Relaxed structures: La2Zn4SnGe3

One point defect at a time was put into La2Zn4SnGe3: Sn-on-Ge antisite (4-fold site); Ge vacancy (5-fold site). The perfect cell has 30 atoms. Its lattice was held, and the atoms relaxed.

La2Zn4SnGe3 (P-4m2), relaxed in r2SCAN+SOC:
{"group": "P-4m2", "cell": {"a": 4.529, "c": 10.13}, "sites": [["Ge", "1d", 0, 0, 0.5], ["Ge", "2g", 0, 0.5, 0.1247], ["La", "2g", 0, 0.5, 0.7562], ["Sn", "1c", 0.5, 0.5, 0.5], ["Zn", "1a", 0, 0, 0], ["Zn", "1b", 0.5, 0.5, 0], ["Zn", "2g", 0, 0.5, 0.3643]]}

A neutral Sn-on-Ge antisite (4-fold site) in La2Zn4SnGe3 (P-4m2), 30-atom cell, relaxed in r2SCAN:
{"group": "C222", "cell": {"a": 6.405, "b": 19.215, "c": 10.132}, "sites": [["Ge", "4h", 0, 0.3324, 0.5], ["Ge", "4k", 0.25, 0.25, 0.1264], ["Ge", "8l", 0.2498, 0.416, 0.8785], ["La", "4k", 0.25, 0.25, 0.7558], ["La", "8l", 0.2494, 0.0841, 0.2391], ["Sn", "2c", 0, 0.5, 0.5], ["Sn", "2d", 0, 0, 0.5], ["Sn", "4h", 0, 0.166, 0.5], ["Zn", "2a", 0, 0, 0], ["Zn", "2b", 0, 0.5, 0], ["Zn", "4g", 0, 0.1683, 0], ["Zn", "4g", 0, 0.3318, 0], ["Zn", "4k", 0.25, 0.25, 0.3654], ["Zn", "8l", 0.2376, 0.413, 0.6406]]}

A neutral Sn-on-Ge antisite (4-fold site) in La2Zn4SnGe3 (P-4m2), 30-atom cell, relaxed in PBEsol:
{"group": "C222", "cell": {"a": 6.309, "b": 18.928, "c": 10.127}, "sites": [["Ge", "4h", 0, 0.3322, 0.5], ["Ge", "4k", 0.25, 0.25, 0.1262], ["Ge", "8l", 0.2499, 0.0838, 0.878], ["La", "4k", 0.25, 0.25, 0.7564], ["La", "8l", 0.2494, 0.084, 0.24], ["Sn", "2c", 0, 0.5, 0.5], ["Sn", "2d", 0, 0, 0.5], ["Sn", "4h", 0, 0.1666, 0.5], ["Zn", "2a", 0, 0, 0], ["Zn", "2b", 0, 0.5, 0], ["Zn", "4g", 0, 0.168, 0], ["Zn", "4g", 0, 0.3322, 0], ["Zn", "4k", 0.25, 0.25, 0.3631], ["Zn", "8l", 0.2379, 0.4129, 0.6419]]}

A neutral Sn-on-Ge antisite (4-fold site) in La2Zn4SnGe3 (P-4m2), 30-atom cell, relaxed in r2SCAN+SOC:
{"group": "C222", "cell": {"a": 6.405, "b": 19.214, "c": 10.13}, "sites": [["Ge", "4h", 0, 0.3324, 0.5], ["Ge", "4k", 0.25, 0.25, 0.1265], ["Ge", "8l", 0.2499, 0.416, 0.8785], ["La", "4k", 0.25, 0.25, 0.7557], ["La", "8l", 0.2494, 0.0841, 0.2392], ["Sn", "2c", 0, 0.5, 0.5], ["Sn", "2d", 0, 0, 0.5], ["Sn", "4h", 0, 0.166, 0.5], ["Zn", "2a", 0, 0, 0], ["Zn", "2b", 0, 0.5, 0], ["Zn", "4g", 0, 0.1684, 0], ["Zn", "4g", 0, 0.3318, 0], ["Zn", "4k", 0.25, 0.25, 0.3654], ["Zn", "8l", 0.2376, 0.413, 0.6406]]}

A neutral Ge vacancy (5-fold site) in La2Zn4SnGe3 (P-4m2), 30-atom cell, relaxed in r2SCAN:
29
Lattice="-4.5289 -4.5289 0 -9.0578 4.5289 0 0 0 -10.1325" pbc="T T T"
Ge -11.322 0 -8.948
Ge -6.816 0.015 -8.931
Ge -2.242 -0.015 -8.931
La -9.058 2.264 -7.753
La -4.479 -2.307 -7.709
La -9.108 -2.222 -7.709
Zn -2.26 -0.075 -6.487
Zn -11.322 0 -6.51
Zn -6.798 0.075 -6.487
Sn -6.793 -2.264 -5.162
Ge -4.529 0 -5.18
Ge -13.538 0.009 -5.124
Ge -9.107 -0.009 -5.124
Sn -10.971 2.242 -4.959
Sn -7.144 2.287 -4.959
Zn -4.434 -2.239 -3.829
Zn -4.624 2.239 -3.829
La -11.322 0 -2.494
La -6.782 -0.043 -2.534
La -2.276 0.043 -2.534
Zn -9.058 2.264 -1.6
Ge -4.523 -2.263 -1.354
Ge -4.535 2.263 -1.354
Zn -9.065 0.113 -0.178
Zn -11.211 2.269 -0.178
Zn -6.905 2.259 -0.178
Zn -9.051 4.416 -0.178
Zn -6.793 -2.264 -0.051
Zn -4.529 0 -0.058

A neutral Ge vacancy (5-fold site) in La2Zn4SnGe3 (P-4m2), 30-atom cell, relaxed in PBEsol:
29
Lattice="-4.4613 -4.4613 0 -8.9226 4.4613 0 0 0 -10.1273" pbc="T T T"
Ge -11.153 0 -8.923
Ge -6.726 0.026 -8.931
Ge -2.197 -0.026 -8.931
La -4.415 -2.271 -7.728
La -8.969 -2.19 -7.728
La -8.923 2.231 -7.731
Zn -2.23 -0.081 -6.5
Zn -11.153 0 -6.492
Zn -6.692 0.081 -6.5
Sn -6.692 -2.231 -5.156
Ge -4.461 0 -5.174
Ge -4.423 -4.422 -5.111
Ge -8.961 -0.04 -5.111
Sn -10.786 2.227 -4.923
Sn -7.059 2.235 -4.923
Zn -4.363 -2.191 -3.792
Zn -4.56 2.191 -3.792
La -6.667 -0.063 -2.515
La -11.153 0 -2.515
La -2.256 0.063 -2.515
Zn -8.923 2.231 -1.757
Ge -4.434 -2.252 -1.331
Ge -8.95 -2.209 -1.331
Zn -8.944 0.168 -0.187
Zn -10.989 2.22 -0.186
Zn -6.856 2.241 -0.186
Zn -8.901 4.293 -0.187
Zn -4.461 0 -0.055
Zn -6.692 -2.231 -0.046

A neutral Ge vacancy (5-fold site) in La2Zn4SnGe3 (P-4m2), 30-atom cell, relaxed in r2SCAN+SOC:
29
Lattice="-4.5288 -4.5288 0 -9.0576 4.5288 0 0 0 -10.1297" pbc="T T T"
Ge -11.322 0 -8.941
Ge -6.817 0.016 -8.932
Ge -2.24 -0.016 -8.932
La -9.058 2.264 -7.751
La -4.478 -2.307 -7.707
La -9.109 -2.222 -7.707
Zn -2.26 -0.072 -6.488
Zn -11.322 0 -6.503
Zn -6.797 0.072 -6.488
Sn -6.793 -2.264 -5.16
Ge -4.529 0 -5.179
Ge -13.539 0.007 -5.121
Ge -9.105 -0.007 -5.121
Sn -10.974 2.244 -4.96
Sn -7.141 2.285 -4.96
Zn -4.435 -2.238 -3.828
Zn -4.623 2.238 -3.828
La -11.322 0 -2.499
La -6.783 -0.043 -2.532
La -2.275 0.043 -2.532
Zn -9.058 2.264 -1.596
Ge -4.522 -2.263 -1.353
Ge -4.535 2.263 -1.353
Zn -9.068 0.112 -0.178
Zn -11.211 2.266 -0.178
Zn -6.904 2.263 -0.178
Zn -9.047 4.417 -0.178
Zn -6.793 -2.264 -0.051
Zn -4.529 0 -0.057
